Relaxed structures: WMoS2Te2

In WMoS2Te2, every W atom was replaced by Hf or Ta. Each began in the structure of WMoS2Te2, and the atoms and the lattice relaxed within its symmetry.

TaMoS2Te2 (P3m1), relaxed in rev-vdW-DF2 (VASP):
{"group": "P3m1", "cell": {"a": 3.424, "c": 13.188}, "sites": [["Mo", "1a", 0, 0, 0.2758], ["S", "1a", 0, 0, 0.6115], ["S", "1c", "2/3", "1/3", 0.3856], ["Ta", "1c", "2/3", "1/3", 0.7222], ["Te", "1a", 0, 0, 0.8722], ["Te", "1c", "2/3", "1/3", 0.1327]]}
